Crystal record: TaV2Ni (Ama2)

This crystal was built from Ti3Ni (Pm-3n) by replacing Ti by Ta, then replacing 66.7% of the Ta by V in an ordered pattern.

How was it computed?
We optimised the atoms and lattice with plane-wave r2SCAN in our DFT code, keeping the symmetry. We then ran the hybrid HSE06 (our DFT code) and the hybrid HSE12s (our DFT code) on the result. For comparison we relaxed it with the machine-learned potential PET-OMat-S.

Computing times, on virtual CPUs of a shared AMD EPYC server
Method | k-points | One run
r2SCAN (our DFT code) | 7×7×7 | 71 s on 1 CPU
r2SCAN (VASP) | 7×7×7 | not given
TPSS (VASP) | 7×7×7 | not given
HSE06 (our DFT code) | 6×6×6 | 88 s on 4 CPUs
HSE12s (our DFT code) | 6×6×6 | 1.8 min on 4 CPUs
PET-OMat-S | n/a | under 1 s on 1 CPU
One run is the wall time to compute the 8-atom cell from scratch, at fixed geometry with those k-points, plus any analysis of its bands, orbitals and charges, which differs between methods.

The properties listed below are for a state with no moment on Ni. HSE06 tends to make a metal's bands too wide and its moments too large, so a GGA is often nearer to measurement. HSE12s tends to make a metal's bands too wide and its moments too large, so a GGA is often nearer to measurement. HSE12s is a refit of the screened hybrid HSE06, with more exact exchange of half the range. The density of states is a broadened average over interpolated bands, and can be 20% or more from the value at the Fermi level itself.

What does the calculation predict?
Property | Method and value
Formation energy (eV/atom) | r2SCAN gives −0.104, PET-OMat-S gives −0.103
Volume per atom (Å³) | r2SCAN gives 13.77, PET-OMat-S gives 13.97
Bulk modulus (GPa) | PET-OMat-S gives 184
Density of states within 0.4 eV of E_F (states/eV per atom) | r2SCAN gives 1.21, HSE06 gives 0.83, HSE12s gives 0.81

It has no band gap in r2SCAN, and the states at the Fermi level are mainly V d. It has none in HSE06 or HSE12s either.

What is known of its stability?
At 0 K, PBEsol in our DFT code finds no imaginary vibration at the zone centre. Its r2SCAN energy of mixing from Ta3Ni and V3Ni in the Pm-3n structure is +32 meV/atom.

Where are the atoms?
Orthorhombic, Ama2 (No. 40), with a = 4.747 Å, b = 6.837 Å, c = 6.787 Å
Ta 4b (1/4, 0.370, 0.376)
V 4b (1/4, 0.119, 0.128), 4a (0, 0, 0.495)
Ni 4b (3/4, 0.250, 0.251)